Relaxed structures: HfVO4

The outermost plane of O on both faces of a (010) film of HfVO4 was replaced by S or Se. The film has 24 atoms in its cell. They relaxed, at the in-plane lattice that an earlier step gave it.

A (010) film of HfVO4, about 13 Å thick ({110} on the underlying tetragonal axes), spin-polarized, relaxed in PBEsol (Quantum ESPRESSO):
24
Lattice="3.0829 0 0 0 6.5388 0 0 0 25.3221" pbc="T T F"
O 0 0 6.46
V 1.541 0 7.409
O 1.541 1.98 7.498
O 1.541 4.559 7.498
Hf 0 3.269 7.912
O 0 0 8.837
O 0 3.269 9.838
Hf 0 0 10.838
O 1.541 1.357 11.01
O 1.541 5.182 11.01
V 1.541 3.269 11.179
O 0 3.269 12.278
O 0 0 13.044
V 1.541 0 14.143
O 1.541 1.913 14.312
O 1.541 4.626 14.312
Hf 0 3.269 14.485
O 0 0 15.484
O 0 3.269 16.485
Hf 0 0 17.411
O 1.541 1.29 17.824
O 1.541 5.249 17.824
V 1.541 3.269 17.913
O 0 3.269 18.862

A (010) film of HfVO4, about 13 Å thick ({110} on the underlying tetragonal axes), spin-polarized, relaxed in LDA (our DFT code):
24
Lattice="3.0829 0 0 0 6.5388 0 0 0 25.3221" pbc="T T F"
O 0 0 6.552
V 1.541 0 7.48
O 1.541 1.973 7.572
O 1.541 4.565 7.572
Hf 0 3.269 7.96
O 0 0 8.887
O 0 3.269 9.87
Hf 0 0 10.869
O 1.541 1.357 11.037
O 1.541 5.182 11.037
V 1.541 3.269 11.2
O 0 3.269 12.26
O 0 0 13.062
V 1.541 0 14.122
O 1.541 1.912 14.285
O 1.541 4.627 14.285
Hf 0 3.269 14.453
O 0 0 15.452
O 0 3.269 16.435
Hf 0 0 17.363
O 1.541 1.296 17.75
V 1.541 3.269 17.842
O 1.541 5.243 17.75
O 0 3.269 18.77

A (010) film of HfVO4, about 13 Å thick ({110} on the underlying tetragonal axes), with S for the outermost O, spin-polarized, relaxed in PBEsol (Quantum ESPRESSO):
24
Lattice="3.0829 0 0 0 6.5388 0 0 0 25.412" pbc="T T F"
S 0 0 5.88
V 1.541 0 7.544
O 1.541 1.972 7.664
O 1.541 4.567 7.664
Hf 0 3.269 8.018
O 0 0 8.82
O 0 3.269 9.935
Hf 0 0 10.893
O 1.541 1.351 11.03
O 1.541 5.188 11.03
V 1.541 3.269 11.246
O 0 3.269 12.373
O 0 0 13.039
V 1.541 0 14.166
O 1.541 1.918 14.382
O 1.541 4.621 14.382
Hf 0 3.269 14.519
O 0 0 15.477
O 0 3.269 16.592
Hf 0 0 17.394
O 1.541 1.297 17.748
O 1.541 5.241 17.748
V 1.541 3.269 17.868
S 0 3.269 19.532

A (010) film of HfVO4, about 13 Å thick ({110} on the underlying tetragonal axes), with S for the outermost O, spin-polarized, relaxed in LDA (our DFT code):
24
Lattice="3.0829 0 0 0 6.5388 0 0 0 25.412" pbc="T T F"
S 0 0 5.971
V 1.541 0 7.619
O 1.541 1.967 7.738
O 1.541 4.572 7.738
Hf 0 3.269 8.064
O 0 0 8.868
O 0 3.269 9.965
Hf 0 0 10.923
O 1.541 1.352 11.054
O 1.541 5.187 11.054
V 1.541 3.269 11.262
O 0 3.269 12.36
O 0 0 13.052
V 1.541 0 14.15
O 1.541 1.918 14.358
O 1.541 4.621 14.358
Hf 0 3.269 14.489
O 0 0 15.447
O 0 3.269 16.544
Hf 0 0 17.348
O 1.541 1.303 17.674
O 1.541 5.236 17.674
V 1.541 3.269 17.793
S 0 3.269 19.441

A (010) film of HfVO4, about 13 Å thick ({110} on the underlying tetragonal axes), with Se for the outermost O, spin-polarized, relaxed in PBEsol (Quantum ESPRESSO):
24
Lattice="3.0829 0 0 0 6.5388 0 0 0 25.412" pbc="T T F"
Se 0 0 5.683
V 1.541 0 7.614
O 1.541 1.973 7.659
O 1.541 4.566 7.659
Hf 0 3.269 8.002
O 0 0 8.796
O 0 3.269 9.919
Hf 0 0 10.946
O 1.541 1.348 11.006
O 1.541 5.191 11.006
V 1.541 3.269 11.211
O 0 3.269 12.374
O 0 0 13.038
V 1.541 0 14.201
O 1.541 1.921 14.406
O 1.541 4.617 14.406
Hf 0 3.269 14.466
O 0 0 15.493
O 0 3.269 16.616
Hf 0 0 17.41
O 1.541 1.296 17.753
V 1.541 3.269 17.798
O 1.541 5.242 17.753
Se 0 3.269 19.729

A (010) film of HfVO4, about 13 Å thick ({110} on the underlying tetragonal axes), with Se for the outermost O, spin-polarized, relaxed in LDA (our DFT code):
24
Lattice="3.0829 0 0 0 6.5388 0 0 0 25.412" pbc="T T F"
Se 0 0 5.79
V 1.541 0 7.696
O 1.541 1.967 7.743
O 1.541 4.571 7.743
Hf 0 3.269 8.052
O 0 0 8.842
O 0 3.269 9.955
Hf 0 0 10.973
O 1.541 1.348 11.029
O 1.541 5.19 11.029
V 1.541 3.269 11.227
O 0 3.269 12.363
O 0 0 13.049
V 1.541 0 14.185
O 1.541 1.921 14.383
Hf 0 3.269 14.439
O 1.541 4.618 14.383
O 0 0 15.457
O 0 3.269 16.57
Hf 0 0 17.36
O 1.541 1.302 17.669
V 1.541 3.269 17.716
O 1.541 5.237 17.669
Se 0 3.269 19.622
